Relaxed structures: Sc2MnSe4

A uniaxial stress strained Sc2MnSe4 along [001]. Positive strain is tensile. The atoms and the rest of the lattice relaxed, so that the only stress is the imposed one.

Sc2MnSe4 (Fd-3m), spin-polarized, relaxed in PBEsol (Quantum ESPRESSO):
{"group": "Fd-3m", "origin": 2, "cell": {"a": 10.965}, "sites": [["Mn", "8b", 0.125, 0.125, 0.625], ["Sc", "16c", 0, 0, 0], ["Se", "32e", 0.0053, 0.0053, 0.2447]]}

Sc2MnSe4 (Fd-3m), -1.5% uniaxial strain along [001], spin-polarized, relaxed in PBEsol (Quantum ESPRESSO):
{"group": "I4_1/amd", "origin": 2, "cell": {"a": 7.802, "c": 10.801}, "sites": [["Mn", "4b", 0, 0.25, 0.375], ["Sc", "8c", 0, 0, 0], ["Se", "16h", 0, 0.0134, 0.7524]]}

Sc2MnSe4 (Fd-3m), -3% uniaxial strain along [001], spin-polarized, relaxed in PBEsol (Quantum ESPRESSO):
{"group": "I4_1/amd", "origin": 2, "cell": {"a": 7.846, "c": 10.637}, "sites": [["Mn", "4b", 0, 0.25, 0.375], ["Sc", "8c", 0, 0, 0], ["Se", "16h", 0, 0.016, 0.7494]]}

Sc2MnSe4 (Fd-3m), -4.5% uniaxial strain along [001], spin-polarized, relaxed in PBEsol (Quantum ESPRESSO):
{"group": "I4_1/amd", "origin": 2, "cell": {"a": 7.894, "c": 10.472}, "sites": [["Mn", "4b", 0, 0.25, 0.375], ["Sc", "8c", 0, 0, 0], ["Se", "16h", 0, 0.0188, 0.7461]]}

Sc2MnSe4 (Fd-3m), -4.5% uniaxial strain along [001], other dimensions held, spin-polarized, relaxed in PBEsol (Quantum ESPRESSO):
{"group": "I4_1/amd", "origin": 2, "cell": {"a": 7.755, "c": 10.472}, "sites": [["Mn", "4b", 0, 0.25, 0.375], ["Sc", "8c", 0, 0, 0], ["Se", "16h", 0, 0.0158, 0.7478]]}
